Crystal record: RbPbBr2Cl (P4/mmm)

RbPbBr2Cl was modelled from CsPbI3 (Pm-3m) by replacing I by Br, then replacing 33.3% of the Br by Cl in an ordered pattern, then replacing Cs by Rb.

How was it computed?
We optimised the atoms and lattice with plane-wave PBEsol in VASP, keeping the symmetry. We then ran G0W0@PBE (ABINIT) on the result. For comparison we relaxed it with the machine-learned potential PET-OMAD-S.

Computing times, on virtual CPUs of a shared server
Method | k-points | One run
PBEsol (VASP) | 5×5×5 | not given
r2SCAN (GPAW) | 5×5×5 | 3.3 min on 2 CPUs
G0W0@PBE (ABINIT) | 2×2×2 | not given
PET-OMAD-S | n/a | under 1 s on 1 CPU
One run is the wall time to compute the 5-atom cell from scratch, at fixed geometry with those k-points, plus any analysis of its bands, orbitals and charges, which differs between methods.

A machine-learned potential finds that this structure, once disturbed, distorts and gains at least 42 meV per atom. The G0W0@PBE gap is rough, as its k-mesh is coarse. Spin-orbit coupling is left out of the properties listed below, though the crystal holds Pb. The formation energy's elemental references include the Br2 molecule.

Where are the atoms?
The crystal is tetragonal (P4/mmm). Its primitive cell in JSON:
{"lattice_angstrom": [[5.8673, 0.0, 0.0], [0.0, 5.8673, 0.0], [0.0, 0.0, 5.5771]], "species": ["Cl", "Br", "Br", "Rb", "Pb"], "fractional": [[0.0, 0.0, 0.5], [0.0, 0.5, 0.0], [0.5, 0.0, 0.0], [0.5, 0.5, 0.5], [0.0, 0.0, 0.0]]}

What does the calculation predict?
Method | Band gap (eV) | Formation energy (eV/atom) | Volume per atom (Å³) | Bulk modulus (GPa)
PBEsol | 1.45 | −1.387 | 38.40 | 22
G0W0@PBE | 2.64 | n/a | n/a | n/a
PET-OMAD-S | n/a | −1.375 | 38.53 | 22

In PBEsol the gap is direct; the valence edge is mainly Br p and Pb s; the conduction edge is mainly Pb p.

What is known of its stability?
At 0 K, PBEsol finds it unstable, with imaginary vibration at the zone centre (down to 39i cm⁻¹).